Zr5BN4 (I4/m)

This crystal was built from Hf5BN4 (I4/m) by replacing Hf by Zr.

Method
Structure relaxed by r2SCAN in the program VASP. Relaxed separately: PBEsol (VASP) and the machine-learned potential PET-MAD-S 1.6.

Computing times, on virtual CPUs of a shared Intel Xeon server
Method | k-points | One run
r2SCAN (VASP) | 8×8×8 | not given
r2SCAN (GPAW) | 8×8×8 | 8.3 min on 8 CPUs
PBEsol (VASP) | 8×8×8 | not given
SCAN (VASP) | 8×8×8 | not given
SCAN+rVV10 (VASP) | 8×8×8 | not given
PET-MAD-S 1.6 | n/a | under 1 s on 1 CPU
One run is the wall time to compute the 10-atom cell from scratch, at fixed geometry with those k-points, plus any analysis of its bands, orbitals and charges, which differs between methods.

The density of states is a broadened average over interpolated bands, and can be 20% or more from the value at the Fermi level itself.

Structure
The crystal is tetragonal (I4/m). Its primitive cell in extended XYZ format, in Å:
10
Lattice="-3.6806 3.6806 2.3162 3.6806 -3.6806 2.3162 3.6806 3.6806 -2.3162" pbc="T T T"
B 0 0 2.316
N 5.142 0.754 0
N -1.461 2.927 2.316
N 0.754 2.219 0
N 2.927 1.461 2.316
Zr 0 0 0
Zr 2.951 1.464 0
Zr 0.73 2.217 2.316
Zr 1.464 4.41 0
Zr 2.217 -0.73 2.316

Properties
Method | Formation energy (eV/atom) | Volume per atom (Å³) | Bulk modulus (GPa) | Density of states within 0.4 eV of E_F (states/eV per atom)
r2SCAN | −1.763 | 12.55 | n/a | 0.27
PBEsol | −1.718 | 12.26 | n/a | 0.28
PET-MAD-S 1.6 | −1.754 | 12.62 | 221 | n/a

It has no band gap in r2SCAN, and the states at the Fermi level are mainly Zr d.

Stability
At 0 K, PET-MAD-S 1.6 finds no imaginary vibration in a supercell of 80 atoms.